Relaxed structures: AlPd23Sn8

A second Al atom was put on Pd sites at different distances from the first, in Al-doped Pd3Sn. All runs used one cell of 32 atoms, in which the atoms and the lattice relaxed.

AlPd23Sn8 (P4/mmm), relaxed in r2SCAN:
{"group": "P4/mmm", "cell": {"a": 8.075, "c": 7.866}, "sites": [["Al", "1a", 0, 0, 0], ["Pd", "1b", 0, 0, 0.5], ["Pd", "1c", 0.5, 0.5, 0], ["Pd", "1d", 0.5, 0.5, 0.5], ["Pd", "2e", 0, 0.5, 0.5], ["Pd", "2f", 0, 0.5, 0], ["Pd", "8s", 0, 0.2445, 0.2347], ["Pd", "8t", 0.2483, 0.5, 0.255], ["Sn", "4j", 0.2619, 0.2619, 0], ["Sn", "4k", 0.2462, 0.2462, 0.5]]}

AlPd23Sn8 (P4/mmm), relaxed in PBEsol:
{"group": "P4/mmm", "cell": {"a": 8.015, "c": 7.821}, "sites": [["Al", "1a", 0, 0, 0], ["Pd", "1b", 0, 0, 0.5], ["Pd", "1c", 0.5, 0.5, 0], ["Pd", "1d", 0.5, 0.5, 0.5], ["Pd", "2e", 0, 0.5, 0.5], ["Pd", "2f", 0, 0.5, 0], ["Pd", "8s", 0, 0.2452, 0.236], ["Pd", "8t", 0.2484, 0.5, 0.2549], ["Sn", "4j", 0.2618, 0.2618, 0], ["Sn", "4k", 0.2463, 0.2463, 0.5]]}

AlPd11Sn4 (Amm2), close pair, relaxed in r2SCAN:
{"group": "Amm2", "cell": {"a": 8.096, "b": 11.33, "c": 11.245}, "sites": [["Al", "4e", 0.5, 0.1377, 0.1183], ["Pd", "4c", 0.2537, 0, 0.7455], ["Pd", "4c", 0.278, 0, 0.226], ["Pd", "4d", 0, 0.1203, 0.3757], ["Pd", "4d", 0, 0.1232, 0.6227], ["Pd", "4d", 0, 0.1248, 0.1294], ["Pd", "4d", 0, 0.1276, 0.8756], ["Pd", "4e", 0.5, 0.1212, 0.8884], ["Pd", "4e", 0.5, 0.1308, 0.3654], ["Pd", "4e", 0.5, 0.1329, 0.6322], ["Pd", "8f", 0.2531, 0.2475, 0.0094], ["Sn", "4c", 0.2337, 0, 0.9891], ["Sn", "4c", 0.2564, 0, 0.4961], ["Sn", "8f", 0.2384, 0.2459, 0.7584]]}

AlPd11Sn4 (Amm2), close pair, relaxed in PBEsol:
{"group": "Amm2", "cell": {"a": 8.036, "b": 11.263, "c": 11.167}, "sites": [["Al", "4d", 0, 0.1375, 0.3813], ["Pd", "4c", 0.2253, 0, 0.2714], ["Pd", "4c", 0.2466, 0, 0.7542], ["Pd", "4d", 0, 0.1214, 0.6129], ["Pd", "4d", 0, 0.1305, 0.1339], ["Pd", "4d", 0, 0.1318, 0.8686], ["Pd", "4e", 0.5, 0.1204, 0.1246], ["Pd", "4e", 0.5, 0.1231, 0.8773], ["Pd", "4e", 0.5, 0.125, 0.371], ["Pd", "4e", 0.5, 0.1274, 0.6244], ["Pd", "8f", 0.2474, 0.2479, 0.4912], ["Sn", "4c", 0.2438, 0, 0.0041], ["Sn", "4c", 0.266, 0, 0.5101], ["Sn", "8f", 0.2613, 0.2457, 0.7418]]}

AlPd11Sn4 (P4/mmm), middle pair, relaxed in r2SCAN:
{"group": "P4/mmm", "cell": {"a": 8.161, "c": 3.863}, "sites": [["Al", "1a", 0, 0, 0], ["Pd", "1c", 0.5, 0.5, 0], ["Pd", "2f", 0, 0.5, 0], ["Pd", "4m", 0, 0.2396, 0.5], ["Pd", "4o", 0.2465, 0.5, 0.5], ["Sn", "4j", 0.2587, 0.2587, 0]]}

AlPd11Sn4 (P4/mmm), middle pair, relaxed in PBEsol:
{"group": "P4/mmm", "cell": {"a": 8.093, "c": 3.853}, "sites": [["Al", "1a", 0, 0, 0], ["Pd", "1c", 0.5, 0.5, 0], ["Pd", "2f", 0, 0.5, 0], ["Pd", "4m", 0, 0.2408, 0.5], ["Pd", "4o", 0.2467, 0.5, 0.5], ["Sn", "4j", 0.2586, 0.2586, 0]]}

AlPd11Sn4 (Ama2), far pair, relaxed in r2SCAN:
{"group": "Ama2", "cell": {"a": 8.216, "b": 11.183, "c": 11.203}, "sites": [["Al", "4b", 0.25, 0.3736, 0.3726], ["Pd", "4a", 0, 0, 0.2574], ["Pd", "4a", 0, 0, 0.7606], ["Pd", "4b", 0.25, 0.1136, 0.8772], ["Pd", "4b", 0.25, 0.1191, 0.6193], ["Pd", "4b", 0.25, 0.1246, 0.1241], ["Pd", "4b", 0.25, 0.1426, 0.3665], ["Pd", "4b", 0.25, 0.3677, 0.1426], ["Pd", "4b", 0.25, 0.3759, 0.6142], ["Pd", "4b", 0.25, 0.38, 0.8819], ["Pd", "8c", 0.0004, 0.246, 0.9909], ["Sn", "4a", 0, 0, 0.0123], ["Sn", "4a", 0, 0, 0.504], ["Sn", "8c", 0.017, 0.2537, 0.7427]]}

AlPd11Sn4 (Ama2), far pair, relaxed in PBEsol:
{"group": "Ama2", "cell": {"a": 8.143, "b": 11.12, "c": 11.139}, "sites": [["Al", "4b", 0.25, 0.3732, 0.3722], ["Pd", "4a", 0, 0, 0.2569], ["Pd", "4a", 0, 0, 0.76], ["Pd", "4b", 0.25, 0.1144, 0.8776], ["Pd", "4b", 0.25, 0.12, 0.6204], ["Pd", "4b", 0.25, 0.1255, 0.1249], ["Pd", "4b", 0.25, 0.1398, 0.368], ["Pd", "4b", 0.25, 0.3689, 0.14], ["Pd", "4b", 0.25, 0.3765, 0.6151], ["Pd", "4b", 0.25, 0.3791, 0.8809], ["Pd", "8c", 0.0004, 0.2463, 0.9914], ["Sn", "4a", 0, 0, 0.012], ["Sn", "4a", 0, 0, 0.5038], ["Sn", "8c", 0.0163, 0.2538, 0.7427]]}
